Relaxed structures: CaAl2ZrO6

In CaAl2ZrO6 at 5 GPa, every Al atom was replaced by Sc, Fe or Ga. Each began in the structure of CaAl2ZrO6, and the atoms and the lattice relaxed at 5 GPa within its symmetry.

CaAl2ZrO6 (I-42m), at 5 GPa, relaxed in rev-vdW-DF2 (CP2K):
{"group": "I-42m", "cell": {"a": 5.12, "c": 7.381}, "sites": [["Al", "4d", 0, 0.5, 0.25], ["Ca", "2b", 0, 0, 0.5], ["O", "4c", 0, 0.5, 0], ["O", "8i", 0.1813, 0.1813, 0.7735], ["Zr", "2a", 0, 0, 0]]}

CaSc2ZrO6 (I-42m), at 5 GPa, relaxed in PBEsol (VASP):
{"group": "I-42m", "cell": {"a": 5.4, "c": 8.008}, "sites": [["Ca", "2b", 0, 0, 0.5], ["O", "4c", 0, 0.5, 0], ["O", "8i", 0.1638, 0.1638, 0.7919], ["Sc", "4d", 0, 0.5, 0.25], ["Zr", "2a", 0, 0, 0]]}

CaSc2ZrO6 (I-42m), at 5 GPa, relaxed in rev-vdW-DF2 (CP2K):
{"group": "I-42m", "cell": {"a": 5.438, "c": 8.011}, "sites": [["Ca", "2b", 0, 0, 0.5], ["O", "4c", 0, 0.5, 0], ["O", "8i", 0.1639, 0.1639, 0.7906], ["Sc", "4d", 0, 0.5, 0.25], ["Zr", "2a", 0, 0, 0]]}

CaGa2ZrO6 (I-42m), at 5 GPa, relaxed in PBEsol (VASP):
{"group": "I-42m", "cell": {"a": 5.229, "c": 7.589}, "sites": [["Ca", "2b", 0, 0, 0.5], ["Ga", "4d", 0, 0.5, 0.25], ["O", "4c", 0, 0.5, 0], ["O", "8i", 0.1722, 0.1722, 0.7795], ["Zr", "2a", 0, 0, 0]]}

CaGa2ZrO6 (I-42m), at 5 GPa, relaxed in rev-vdW-DF2 (CP2K):
{"group": "I-42m", "cell": {"a": 5.278, "c": 7.654}, "sites": [["Ca", "2b", 0, 0, 0.5], ["Ga", "4d", 0, 0.5, 0.25], ["O", "4c", 0, 0.5, 0], ["O", "8i", 0.1715, 0.1715, 0.7802], ["Zr", "2a", 0, 0, 0]]}
